CrFeB8 (C2/m)

The starting structure is that of MnB4 (Immm), with Mn replaced by equal parts of Cr and Fe in one ordered arrangement.

Structure relaxed by PBE in the program VASP. Relaxed separately: the machine-learned potential PET-OMat-S.

Computing times, on virtual CPUs of a shared server
Method | k-points | One run
PBE (VASP) | 12×12×5 | 5.1 min on 1 CPU
revTPSS (VASP) | 12×12×5 | 6 min on 2 CPUs
PET-OMat-S | n/a | under 1 s on 1 CPU
One run is the wall time to compute the 10-atom cell from scratch, at fixed geometry with those k-points, plus any analysis of its bands, orbitals and charges, which differs between methods.

A machine-learned potential finds that this structure, once disturbed, distorts and gains at least 22 meV per atom. The density of states is a broadened average over interpolated bands, and can be 20% or more from the value at the Fermi level itself. The properties listed below are for a state with no moment on Cr or Fe. The k-mesh alone can make changes of about 3% in the density of states, so its trend here is hardly resolved.

Property | PBE | PET-OMat-S
Formation energy (eV/atom) | −0.233 | −0.210
Volume per atom (Å³) | 7.37 | 7.35
Bulk modulus (GPa) | n/a | 268
Density of states at E_F (states/eV per atom) | 0.12 | n/a

It has no band gap in PBE, and the states at the Fermi level are mainly Fe d and Cr d. LDA in the program GPAW has no result, as it didn't converge within the allowed steps.

At 0 K, PET-OMat-S finds it unstable, with imaginary vibration in a supercell of 40 atoms (down to 206i cm⁻¹).

Monoclinic, C2/m (No. 12), with a = 7.114 Å, b = 2.952 Å, c = 7.096 Å, β = 98.4°
B 4i (0.069, 0, 0.231), 4i (0.273, 0, 0.433), 4i (0.432, 0, 0.274), 4i (0.230, 0, 0.071)
Cr 2b (0, 1/2, 0)
Fe 2c (0, 0, 1/2)